Crystal record: Ta2RhCu5 (Amm2)

Ta2RhCu5 was built from Mo2RhCo5 (Amm2) by replacing Co by Cu, then replacing Mo by Ta.

Structure relaxed by r2SCAN in our DFT code. Also run on that structure: the hybrid HSE06 (our DFT code) and the hybrid HSE03 (our DFT code). Relaxed separately: the machine-learned potential PET-OMat-S.

Computing times, on virtual CPUs of a shared AMD EPYC server
Method | k-points | One run
r2SCAN (our DFT code) | 10×9×9 | 2.6 min on 2 CPUs
r2SCAN (GPAW) | 10×9×9 | not given
HSE06 (our DFT code) | 10×9×9 | 2.1 min on 16 CPUs
HSE03 (our DFT code) | 10×9×9 | 90 s on 16 CPUs
PET-OMat-S | n/a | under 1 s on 1 CPU
One run is the wall time to compute the 8-atom cell from scratch, at fixed geometry with those k-points, plus any analysis of its bands, orbitals and charges, which differs between methods.

A machine-learned potential finds that this structure, once disturbed, distorts and gains at least 6 meV per atom. HSE06 tends to make a metal's bands too wide and its moments too large, so a GGA is often nearer to measurement. HSE03 tends to make a metal's bands too wide and its moments too large, so a GGA is often nearer to measurement. HSE03 is the screened hybrid HSE with about the range that was first printed for it, which is shorter than HSE06's. The density of states is a broadened average over interpolated bands, and can be 20% or more from the value at the Fermi level itself.

data_Ta2RhCu5
_symmetry_space_group_name_H-M 'Amm2'
_symmetry_Int_Tables_number 38
_cell_length_a 4.287
_cell_length_b 5.406
_cell_length_c 9.282
_cell_angle_alpha 90
_cell_angle_beta 90
_cell_angle_gamma 90
loop_
_atom_site_label
_atom_site_fract_x
_atom_site_fract_y
_atom_site_fract_z
Cu1 0 0 0.4873
Cu2 0 0.2673 0.2672
Cu3 0.5 0.2478 0.4191
Ta1 0 0 0.0247
Ta2 0.5 0 0.6644
Rh1 0.5 0 0.1767

At 0 K, PET-OMat-S finds a vibration that is very soft or unstable.

Property | Method and value
Formation energy (eV/atom) | r2SCAN gives 0.017, PET-OMat-S gives 0.023
Volume per atom (Å³) | r2SCAN gives 13.44, PET-OMat-S gives 13.76
Density of states within 0.4 eV of E_F (states/eV per atom) | r2SCAN gives 0.69, HSE06 gives 0.54, HSE03 gives 0.59

It has no band gap in r2SCAN. It has none in HSE06 or HSE03 either.